Relaxed structures: Bi4S3Te3

In a sheet of Bi4S3Te3, one S atom in 6 (3-fold site) was replaced by P or As. All runs used one cell of 20 atoms, in which the atoms and the in-plane lattice relaxed.

A sheet of Bi4S3Te3, relaxed in PBE:
20
Lattice="7.3568 4.2431 0 -7.3568 4.2431 0 0 0 20.2589" pbc="T T F"
Te 1.266 2.122 6.446
Te 1.266 6.365 6.446
S -2.469 4.243 6.73
S 4.888 4.243 6.73
Bi -1.336 2.122 8.105
Bi -1.336 6.365 8.105
Bi -4.773 4.243 8.22
Bi 2.584 4.243 8.22
Te 0 0 10.129
S -3.678 2.122 10.129
S 3.678 2.122 10.129
Te 0 4.243 10.129
Bi -2.584 4.243 12.039
Bi 4.773 4.243 12.039
Bi 1.336 2.122 12.154
Bi 1.336 6.365 12.154
S -4.888 4.243 13.529
S 2.469 4.243 13.529
Te -1.266 2.122 13.813
Te -1.266 6.365 13.813

P substituting for S (3-fold site) in a sheet of Bi4S3Te3, 1 in 6, spin-polarized, relaxed in PBE:
20
Lattice="7.3596 4.2209 0 -7.3596 4.2209 0 0 0 20.2589" pbc="T T F"
Te 1.277 2.08 6.443
Te 1.277 6.362 6.443
P 4.866 4.221 6.636
S -2.501 4.221 6.725
Bi -1.342 2.073 8.029
Bi -1.342 6.369 8.029
Bi 2.608 4.221 8.163
Bi -4.757 4.221 8.317
Te 7.345 4.221 10.135
S -3.707 2.128 10.159
Te -0.002 4.221 10.152
S -3.707 6.314 10.159
Bi 1.34 2.119 12.145
Bi -2.561 4.221 12.052
Bi 4.784 4.221 12.089
Bi 1.34 6.323 12.145
S -4.878 4.221 13.518
S 2.487 4.221 13.555
Te -1.264 2.104 13.848
Te -1.264 6.337 13.848

As substituting for S (3-fold site) in a sheet of Bi4S3Te3, 1 in 6, spin-polarized, relaxed in PBE:
20
Lattice="7.3784 4.2302 0 -7.3784 4.2302 0 0 0 20.2589" pbc="T T F"
Te 1.289 2.101 6.46
As 4.879 4.23 6.51
Te 1.289 6.359 6.46
S -2.495 4.23 6.734
Bi -1.322 2.106 8.03
Bi -1.322 6.354 8.03
Bi 2.607 4.23 8.194
Bi -4.769 4.23 8.33
Te 7.361 4.23 10.128
S -3.724 2.138 10.164
Te -0.013 4.23 10.174
S -3.724 6.322 10.164
Bi 1.344 2.114 12.149
Bi -2.579 4.23 12.062
Bi 4.79 4.23 12.089
Bi 1.344 6.346 12.149
S -4.901 4.23 13.528
S 2.492 4.23 13.545
Te -1.273 2.104 13.843
Te -1.273 6.357 13.843
